Relaxed structures: Ti2NbPd8

Films of Ti2NbPd8 were cut with (001) or (100) faces. Each has the bulk's composition, and bare surfaces. Indices refer to the conventional cell of the ordered crystal (C2/m). The in-plane lattice was held at the bulk's, and all atoms relaxed.

Ti2NbPd8 (C2/m), relaxed in PBEsol:
{"group": "C2/m", "cell": {"a": 13.922, "b": 3.914, "c": 6.33, "beta": 108.78}, "sites": [["Nb", "2a", 0, 0, 0], ["Pd", "4i", 0.0408, 0.5, 0.7305], ["Pd", "4i", 0.1037, 0, 0.4526], ["Pd", "4i", 0.1437, 0.5, 0.1944], ["Pd", "4i", 0.1793, 0, 0.9123], ["Ti", "4i", 0.2184, 0.5, 0.659]]}

The (001) surface of Ti2NbPd8 (C2/m), 12.0 Å film, relaxed in r2SCAN:
22
Lattice="3.9558 0.0003 0 -1.9774 6.9911 0 0 0 24.4059" pbc="T T F"
Pd 1.98 4.395 6.592
Ti 1.98 1.841 7.293
Pd 0.002 6.069 7.562
Pd 0.002 3.331 7.992
Pd 0.002 0.675 8.575
Nb 1.98 4.997 9.171
Pd 1.98 2.307 9.732
Pd 0.002 6.607 10.373
Pd 0.002 3.884 10.805
Ti 0.002 1.223 11.239
Pd 1.98 5.516 11.918
Pd 1.98 2.334 12.488
Ti 0.002 6.627 13.167
Pd 0.002 3.966 13.601
Pd 0.002 1.243 14.033
Pd 1.98 5.544 14.674
Nb 1.98 2.853 15.235
Pd 1.98 0.184 15.831
Pd 0.002 4.519 16.414
Pd 0.002 1.781 16.844
Ti 1.98 6.01 17.113
Pd 1.98 3.456 17.814

The (001) surface of Ti2NbPd8 (C2/m), 12.0 Å film, relaxed in PBEsol:
22
Lattice="3.914 0.0003 0 -1.9564 6.9605 0 0 0 24.4059" pbc="T T F"
Pd 1.959 4.341 6.627
Ti 1.959 1.792 7.305
Pd 0.002 6.001 7.594
Pd 0.002 3.28 8.031
Pd 0.002 0.635 8.6
Nb 1.959 4.938 9.193
Pd 1.959 2.254 9.749
Pd 0.002 6.541 10.382
Pd 0.002 3.834 10.821
Ti 0.002 1.19 11.244
Pd 1.959 5.46 11.922
Pd 1.959 2.356 12.484
Ti 0.003 6.626 13.162
Pd 0.002 3.982 13.585
Pd 0.002 1.275 14.024
Pd 1.959 5.562 14.657
Nb 1.959 2.878 15.212
Pd 1.959 0.22 15.806
Pd 0.002 4.536 16.374
Pd 0.002 1.815 16.812
Ti 1.959 6.024 17.101
Pd 1.959 3.475 17.778

The (100) surface of Ti2NbPd8 (C2/m), 13.2 Å film, relaxed in r2SCAN:
22
Lattice="3.9558 0.0007 0 -0.0002 6.396 0 0 0 25.3448" pbc="T T F"
Ti 0 5.468 6.772
Pd 1.979 0.816 6.974
Pd 0.001 2.802 7.462
Pd 1.978 4.685 8.046
Pd 0.001 0.341 8.877
Nb 1.979 2.255 9.323
Pd 0.001 4.139 9.925
Pd 1.978 6.235 10.781
Pd 0.001 1.664 11.304
Pd 1.978 3.608 11.725
Ti 0.001 5.424 12.244
Ti 1.979 1.372 13.101
Pd 0.001 3.188 13.62
Pd 1.978 5.132 14.041
Pd 0.001 0.561 14.564
Pd 1.979 2.658 15.42
Nb 0.001 4.541 16.022
Pd 1.979 0.059 16.468
Pd 0.001 2.112 17.299
Pd 1.979 3.994 17.883
Pd 0 5.98 18.371
Ti 1.979 1.329 18.573

The (100) surface of Ti2NbPd8 (C2/m), 13.2 Å film, relaxed in PBEsol:
22
Lattice="3.914 0.0006 0 -0.0003 6.3296 0 0 0 25.3448" pbc="T T F"
Ti 0 5.429 6.752
Pd 1.958 0.852 6.995
Pd 0.001 2.812 7.475
Pd 1.957 4.68 8.059
Pd 0.001 0.359 8.87
Nb 1.958 2.256 9.331
Pd 0 4.124 9.935
Pd 1.957 6.18 10.761
Pd 0.001 1.665 11.287
Pd 1.958 3.591 11.734
Ti 0 5.379 12.258
Ti 1.958 1.346 13.087
Pd 0.001 3.135 13.611
Pd 1.957 5.061 14.058
Pd 0.001 0.546 14.584
Pd 1.958 2.602 15.41
Nb 0.001 4.469 16.014
Pd 1.958 0.037 16.475
Pd 0.001 2.045 17.286
Pd 1.958 3.914 17.869
Pd 0 5.874 18.35
Ti 1.958 1.297 18.593
